Relaxed structures: BaSrIrGa

Films of BaSrIrGa with (11-20) faces were cut to different thicknesses. Each has the bulk's composition, and bare surfaces. Indices refer to the conventional cell of the ordered crystal (R3m). The in-plane lattice was held at the bulk's, and all atoms relaxed.

BaSrIrGa (R3m), relaxed in PBEsol:
{"group": "R3m", "cell": {"a": 4.345, "c": 24.622}, "sites": [["Ba", "3a", 0, 0, 0.0011], ["Ga", "3a", 0, 0, 0.7547], ["Ir", "3a", 0, 0, 0.4197], ["Sr", "3a", 0, 0, 0.1675]]}

The (11-20) surface of BaSrIrGa (R3m), 4.3 Å film, relaxed in r2SCAN:
8
Lattice="8.8903 0.0855 0 -2.2064 7.2198 0 0 0 15.1723" pbc="T T F"
Ga 1.873 1.056 6.096
Ba -1.032 4.12 6.278
Sr 2.833 5.32 6.622
Ir 1.41 2.899 7.574
Ir 0.307 6.509 7.599
Sr 3.936 1.71 8.55
Ba 0.072 0.51 8.894
Ga 0.77 4.665 9.076

The (11-20) surface of BaSrIrGa (R3m), 4.3 Å film, relaxed in PBEsol:
8
Lattice="8.5822 -0.0001 0 -2.1992 7.1964 0 0 0 15.1723" pbc="T T F"
Ga 1.806 1.036 6.085
Ba -1.08 4.09 6.32
Sr 2.722 5.271 6.627
Ir 1.332 2.867 7.576
Ir 0.232 6.465 7.596
Sr 3.822 1.673 8.545
Ba 0.02 0.492 8.852
Ga 0.706 4.634 9.087

The (11-20) surface of BaSrIrGa (R3m), 6.5 Å film, relaxed in r2SCAN:
12
Lattice="8.8903 0.0855 0 -2.2064 7.2198 0 0 0 17.3445" pbc="T T F"
Ba -0.938 4.002 6.06
Ga 1.767 1.73 6.555
Sr 2.904 4.88 6.55
Ir 0.274 6.601 6.675
Sr 4.067 1.127 8.672
Ir 1.455 2.978 8.672
Ga 0.617 5.296 8.672
Ba 6.682 7.272 8.672
Ir 0.274 6.601 10.67
Ga 1.767 1.73 10.789
Sr 2.904 4.88 10.794
Ba -0.938 4.002 11.284

The (11-20) surface of BaSrIrGa (R3m), 6.5 Å film, relaxed in PBEsol:
12
Lattice="8.5822 -0.0001 0 -2.1992 7.1964 0 0 0 17.3445" pbc="T T F"
Ba -0.979 3.925 6.155
Ga 1.7 1.714 6.536
Sr 2.78 4.851 6.567
Ir 0.199 6.565 6.676
Sr 3.94 1.093 8.672
Ir 1.354 2.952 8.672
Ga 0.544 5.273 8.672
Ba 6.388 7.158 8.672
Ir 0.199 6.565 10.668
Ga 1.7 1.714 10.808
Sr 2.78 4.851 10.778
Ba -0.979 3.925 11.189

The (11-20) surface of BaSrIrGa (R3m), 8.7 Å film, relaxed in r2SCAN:
16
Lattice="8.8903 0.0855 0 -2.2064 7.2198 0 0 0 19.5168" pbc="T T F"
Ba -0.918 3.935 6.189
Ga 1.858 1.716 6.42
Sr 2.885 4.94 6.577
Ir 0.305 6.607 6.823
Ba 8.854 0.094 8.526
Ir 1.372 3.01 8.477
Sr 4.093 1.184 8.656
Ga 0.61 5.389 8.875
Ga 1.714 1.779 10.642
Sr 2.989 4.793 10.861
Ba 7.751 3.704 10.99
Ir 0.269 6.62 11.04
Ir 1.408 2.997 12.694
Sr 3.988 1.33 12.94
Ga 0.755 5.326 13.096
Ba 0.185 0.325 13.327

The (11-20) surface of BaSrIrGa (R3m), 8.7 Å film, relaxed in PBEsol:
16
Lattice="8.5822 -0.0001 0 -2.1992 7.1964 0 0 0 19.5168" pbc="T T F"
Ba -0.958 3.871 6.286
Ga 1.787 1.678 6.38
Sr 2.763 4.905 6.605
Ir 0.227 6.555 6.832
Ir 1.287 2.988 8.434
Ba 8.548 0.008 8.524
Sr 3.952 1.158 8.646
Ga 0.536 5.366 8.9
Ga 1.636 1.768 10.616
Sr 2.852 4.756 10.87
Ba 7.449 3.606 10.993
Ir 0.188 6.586 11.083
Ir 1.327 2.956 12.684
Sr 3.863 1.306 12.912
Ga 0.687 5.276 13.137
Ba 0.141 0.273 13.231
